Relaxed structures: Ti3NbC2N2

In Ti3NbC2N2, every Ti atom was replaced by Si or Hf. Each began in the structure of Ti3NbC2N2, and the atoms and the lattice relaxed within its symmetry.

Ti3NbC2N2 (R3m), relaxed in PBEsol:
{"group": "R3m", "cell": {"a": 3.039, "c": 29.733}, "sites": [["C", "3a", 0, 0, 0.6237], ["C", "3a", 0, 0, 0.8734], ["N", "3a", 0, 0, 0.1247], ["N", "3a", 0, 0, 0.3784], ["Nb", "3a", 0, 0, 0.0002], ["Ti", "3a", 0, 0, 0.2487], ["Ti", "3a", 0, 0, 0.4999], ["Ti", "3a", 0, 0, 0.751]]}

Si3NbC2N2 (R3m), unstable to distortion according to a learned potential, relaxed in PBEsol:
{"group": "R3m", "cell": {"a": 2.863, "c": 30.27}, "sites": [["C", "3a", 0, 0, 0.1325], ["C", "3a", 0, 0, 0.3862], ["N", "3a", 0, 0, 0.611], ["N", "3a", 0, 0, 0.8766], ["Nb", "3a", 0, 0, 0.0014], ["Si", "3a", 0, 0, 0.2464], ["Si", "3a", 0, 0, 0.4954], ["Si", "3a", 0, 0, 0.7505]]}

Hf3NbC2N2 (R3m), relaxed in PBEsol:
{"group": "R3m", "cell": {"a": 3.206, "c": 31.189}, "sites": [["C", "3a", 0, 0, 0.6275], ["C", "3a", 0, 0, 0.8742], ["Hf", "3a", 0, 0, 0.2515], ["Hf", "3a", 0, 0, 0.5004], ["Hf", "3a", 0, 0, 0.7478], ["N", "3a", 0, 0, 0.123], ["N", "3a", 0, 0, 0.3755], ["Nb", "3a", 0, 0, 0.0002]]}

Hf3NbC2N2 (R3m), held on the lattice of Ti3NbC2N2, relaxed in r2SCAN:
{"group": "R3m", "cell": {"a": 3.06, "c": 29.964}, "sites": [["C", "3a", 0, 0, 0.1258], ["C", "3a", 0, 0, 0.3728], ["Hf", "3a", 0, 0, 0.2517], ["Hf", "3a", 0, 0, 0.5], ["Hf", "3a", 0, 0, 0.7488], ["N", "3a", 0, 0, 0.6247], ["N", "3a", 0, 0, 0.8767], ["Nb", "3a", 0, 0, 0.9996]]}

Hf3NbC2N2 (R3m), held on the lattice of Ti3NbC2N2, relaxed in PBEsol:
{"group": "R3m", "cell": {"a": 3.039, "c": 29.733}, "sites": [["C", "3a", 0, 0, 0.6273], ["C", "3a", 0, 0, 0.8745], ["Hf", "3a", 0, 0, 0.2511], ["Hf", "3a", 0, 0, 0.4998], ["Hf", "3a", 0, 0, 0.7484], ["N", "3a", 0, 0, 0.1235], ["N", "3a", 0, 0, 0.3749], ["Nb", "3a", 0, 0, 0.0006]]}
